Relaxed structures: In2Sn7

Films of In2Sn7 were cut with (0001), (10-10) or (10-11) faces. Each has the bulk's composition, and bare surfaces. Indices refer to the conventional cell of the ordered crystal (P-31m). On the cubic axes of the simpler crystal in which In and Sn aren't told apart, (0001) is of the type {111}, (10-10) is of the type {110} and (10-11) is of the type {311}. The in-plane lattice was held at the bulk's, and all atoms relaxed.

In2Sn7 (P-31m), relaxed in PBEsol:
{"group": "P-31m", "cell": {"a": 5.688, "c": 8.493}, "sites": [["In", "2c", "1/3", "2/3", 0], ["Sn", "1a", 0, 0, 0], ["Sn", "6k", 0, 0.332, 0.3292]]}

In2Sn7 (P-31m), relaxed in r2SCAN:
{"group": "P-31m", "cell": {"a": 5.734, "c": 8.614}, "sites": [["In", "2c", "1/3", "2/3", 0], ["Sn", "1a", 0, 0, 0], ["Sn", "6k", 0, 0.3313, 0.328]]}

The (0001) surface of In2Sn7 (P-31m), 8.6 Å film, relaxed in PBEsol:
9
Lattice="5.6881 0 0 -2.8441 4.9261 0 0 0 18.6662" pbc="T T F"
Sn 1.901 0 6.711
Sn -0.95 1.646 6.711
Sn 1.894 3.28 6.711
Sn 0 0 9.333
In 2.844 1.642 9.333
In 0 3.284 9.333
Sn 3.787 0 11.955
Sn 0.95 1.646 11.955
Sn -1.894 3.28 11.955

The (0001) surface of In2Sn7 (P-31m), 8.6 Å film, relaxed in r2SCAN:
9
Lattice="5.7342 0 0 -2.8671 4.966 0 0 0 18.6662" pbc="T T F"
Sn 1.924 0 6.765
Sn -0.962 1.666 6.765
Sn 1.905 3.3 6.765
Sn 0 0 9.333
In 2.867 1.655 9.333
In 0 3.311 9.333
Sn 3.81 0 11.901
Sn 0.962 1.666 11.901
Sn -1.905 3.3 11.901

The (10-10) surface of In2Sn7 (P-31m), 9.8 Å film, relaxed in PBEsol:
18
Lattice="5.6881 0 0 0 8.4946 0 0 0 21.1741" pbc="T T F"
In 0 0 6.633
Sn 2.117 2.791 6.916
Sn 3.572 5.703 6.916
Sn 4.946 2.876 7.996
Sn 0.742 5.618 7.996
Sn 2.844 0 8.221
In 0 0 9.789
Sn 2.198 2.846 10.008
Sn 3.491 5.648 10.008
Sn 5.042 2.846 11.166
Sn 0.647 5.648 11.166
In 2.844 0 11.385
Sn 0 0 12.953
Sn 2.102 2.876 13.178
Sn 3.586 5.618 13.178
Sn 4.961 2.791 14.258
Sn 0.727 5.703 14.258
In 2.844 0 14.541

The (10-11) surface of In2Sn7 (P-31m), 8.5 Å film, relaxed in PBEsol:
18
Lattice="5.6881 0 0 -2.8441 9.8195 0 0 0 20.1371" pbc="T T F"
In 0.379 1.34 6.72
Sn -0.537 4.402 6.884
Sn -1.633 8.05 6.889
Sn 2.202 5.576 7.767
Sn 1.115 8.942 7.94
Sn 3.079 2.321 7.98
Sn -0.83 6.359 9.399
In 0.119 3.071 9.567
Sn -1.847 9.696 9.58
In 2.725 4.196 10.57
Sn 1.847 7.391 10.557
Sn 3.674 0.908 10.738
Sn -0.235 4.946 12.157
Sn -1.115 8.144 12.197
Sn 0.642 1.691 12.37
Sn 1.633 9.036 13.248
Sn 3.381 2.865 13.253
In 2.465 5.928 13.417

The (10-11) surface of In2Sn7 (P-31m), 8.5 Å film, relaxed in r2SCAN:
18
Lattice="5.7342 0 0 -2.8671 9.9432 0 0 0 20.1371" pbc="T T F"
In 0.715 1.528 6.72
Sn -0.166 4.454 6.91
Sn -1.571 8.462 6.929
Sn 2.751 5.666 7.439
Sn 3.468 2.356 7.922
Sn 1.257 9.137 7.965
Sn -0.813 6.474 9.425
Sn -1.877 9.92 9.703
In 0.127 3.139 9.756
In 2.74 4.22 10.381
Sn 1.877 7.382 10.434
Sn 3.681 0.885 10.712
Sn -0.601 5.003 12.215
Sn -1.257 8.165 12.172
Sn 0.116 1.693 12.698
Sn 3.033 2.905 13.227
Sn 1.571 8.84 13.208
In 2.152 5.831 13.417
